LiVMo2O8 (C2/c)

The starting structure is that of LiCrW2O8 (C2/c), with Cr replaced by V, and W replaced by Mo.

Method
VASP relaxed the atoms and the lattice in PBE+U, with PBE PAW potentials (Li_sv, O, V_pv, Mo_pv), a 520 eV cutoff, Gaussian smearing of 0.05 eV, U = 3.25 eV on V d, U = 4.38 eV on Mo d and 3×3×5 k-points along the computed cell's own vectors. r2SCAN was run once at that geometry, with no U, from the same starting spins. The spins are collinear and spin–orbit coupling is left out, so no moment has an orbital part. An atom's moment is the part within a sphere round it, so the atoms' moments needn't add up to the cell's. In a test, such moments on V to Ni lay typically 0.2 to 0.4 μB from measured ordered moments. In a test, a search of spin orders like the one below ended with antiparallel spins for three in four known antiferromagnets, and with parallel ones for seven in eight ferromagnets.

Computing times, on virtual CPUs of a shared Intel Xeon server
Method | k-points | Work | Runs | Total CPU time
PBE+U (VASP) | 3×3×5 | 1 cell of 24 atoms, relaxed | 3 | 90 min
r2SCAN (VASP) | 3×3×5 | 1 cell of 24 atoms, fixed geometry | 1 | 69 min
A total includes any relaxation, mostly from another method's geometry, and further runs for band edges, spin states, other properties or references, whose cells and meshes can differ.

The PBE+U formation energy is against the pure elements, each relaxed by the same method but with no U on V or Mo. It includes the fitted corrections of Wang et al. (2021) that the Materials Project uses: −0.687 eV for each O, −1.700 eV for each V and −3.202 eV for each Mo. In a test on known compounds, such values lay typically 0.05 eV per atom from measured enthalpies, and over 0.18 in one case of ten. It doesn't show whether the crystal is stable against other compounds.

Structure
The crystal is monoclinic (C2/c). Its 24-atom cell in fractional coordinates:
a, b, c = 7.459, 7.459, 4.946 Å; α, β, γ = 90.23°, 90.23°, 101.92°
Li 0.8546 0.1454 0.75
Li 0.1454 0.8546 0.25
O 0.4224 0.3004 0.413
O 0.6996 0.5776 0.087
O 0.5776 0.6996 0.587
O 0.3004 0.4224 0.913
O 0.5552 0.1983 0.9056
O 0.8017 0.4448 0.5944
O 0.4448 0.8017 0.0944
O 0.1983 0.5552 0.4056
O 0.9038 0.8077 0.4581
O 0.1923 0.0962 0.0419
O 0.0962 0.1923 0.5419
O 0.8077 0.9038 0.9581
O 0.0711 0.6853 0.8961
O 0.3147 0.9289 0.6039
O 0.9289 0.3147 0.1039
O 0.6853 0.0711 0.3961
V 0.6708 0.3292 0.25
V 0.3292 0.6708 0.75
Mo 0.3388 0.1564 0.7389
Mo 0.8436 0.6612 0.7611
Mo 0.6612 0.8436 0.2611
Mo 0.1564 0.3388 0.2389

Spin moments in μB, in the same order of atoms:
PBE+U: 0.00 0.00 −0.02 −0.02 −0.02 −0.02 −0.02 −0.02 −0.02 −0.02 0.00 0.00 0.00 0.00 −0.01 −0.01 −0.01 −0.01 1.85 1.85 0.09 0.09 0.09 0.09
r2SCAN: 0.00 0.00 −0.03 −0.03 −0.03 −0.03 −0.02 −0.02 −0.02 −0.02 0.00 0.00 0.00 0.00 −0.01 −0.01 −0.01 −0.01 1.75 1.75 0.12 0.12 0.12 0.12

Results
Net spin moment of the 24-atom cell: PBE+U gives 4.00 μB, r2SCAN gives 4.01 μB
Formation energy: PBE+U gives −2.224 eV/atom
Volume: PBE+U gives 11.22 Å³ per atom

In PBE+U the state given has parallel spins, and a gap at the computed k-points. Its spins started with sizes of 3 μB on V and 1 μB on Mo. The crystal was first relaxed from a start with parallel spins, and one other pattern of signs was then tried at that geometry. The first state is the one given. The other had antiparallel spins that cancel, and lay within 1 meV per atom of V of it, above or below. So small a difference leaves the true order open. The relaxation kept the symmetry of the atoms and their starting spins. Any distortions of under 0.02 Å were then averaged out.